Tetragonal Zr2AuCd from first principles

This crystal was built from Zr2AuAg (P4mm) by replacing Ag by Cd.

How was it computed?
r2SCAN: meta-GGA DFT (our DFT code), gave the structure
PBEsol: plane-wave DFT (our DFT code), relaxed for itself

Computing times, on virtual CPUs of a shared AMD EPYC server
Method | k-points | One run
r2SCAN (our DFT code) | 10×10×5 | 39 s on 1 CPU
PBEsol (our DFT code) | 10×10×5 | 27 s on 1 CPU
rSCAN (GPAW) | 10×10×5 | not given
TM (VASP) | 10×10×5 | not given
HSE06 (our DFT code) | 8×8×4 | 70 s on 2 CPUs
RPA@r2SCAN (VASP) | n/a | not given
One run is the wall time to compute the 4-atom cell from scratch, at fixed geometry with those k-points, plus any analysis of its bands, orbitals and charges, which differs between methods. The RPA's time for a cell covers about twenty starts of its program, on the primitive cell and several k-meshes, which count as one run.

The plasma energy is the unscreened one, from the bands' slopes on the Fermi surface, which was sampled on a fine grid of its own, and not on the k-mesh. It is not the plasmon's energy, which is shifted by transitions between bands. Among metals that have been measured, Drude fits to optical data mostly come within 10% of such values for simple and noble metals. They are up to about 40% lower for transition metals and their compounds, and lower still for strongly correlated ones. The mean over directions is a root mean square, and can be far from the value in any one direction: here the values in the basal plane and along c differ by a factor of up to 1.8. Spin-orbit coupling can matter with Au: in tests on metals with 5d elements, it lowered the plasma energy by 5% typically and 17% at most. The resistivity is only the part that phonons cause in a perfect, ordered crystal, by the Boltzmann equation with harmonic phonons and no thermal expansion. In tests, half of 74 compounds measured 1.1 to 2 times r2SCAN's value, or 1.2 to 2.1 times PBEsol's, in part from their defects. A quarter measured more, carbides often several times as much, and a few about a third less than was computed. Spin-orbit coupling is left out, and can matter with Au: in tests with Ta, W, Re, Ir and Pt, leaving it out put the resistivity 4 to 36% low. The mean over directions is the inverse of the mean conductivity, and is near a polycrystal's value.

Where are the atoms?
The crystal is tetragonal (P4mm). Its primitive cell in POSCAR format:
Zr2AuCd
1.0
3.5166 0 0
0 3.5166 0
0 0 6.7061
Zr Cd Au
2 1 1
Direct
0 0 0.0005
0.5 0.5 0.2831
0 0 0.5386
0.5 0.5 0.7717

What does the calculation predict?
Formation energy (eV/atom): r2SCAN gives −0.352, PBEsol gives −0.333
Volume per atom (Å³): r2SCAN gives 20.73, PBEsol gives 20.11
Resistivity from phonons at 300 K (mean over directions), in μΩ cm: r2SCAN gives 21.5, PBEsol gives 27.1
Drude plasma energy (mean over directions), in eV: r2SCAN gives 3.55, PBEsol gives 3.57

It has no band gap in r2SCAN, and the states at the Fermi level are mainly Zr d. It has none in HSE06 either.

What is known of its stability?
At 0 K, r2SCAN finds no imaginary vibration in a supercell of 128 atoms. The RPA's numerical error is about 5 meV per atom in a crystal with a clear gap and 15 in one without, or at times three times that, so it doesn't resolve smaller differences. In RPA@r2SCAN (VASP), at the r2SCAN geometry, this crystal's formation energy from the elements is −0.331 eV/atom.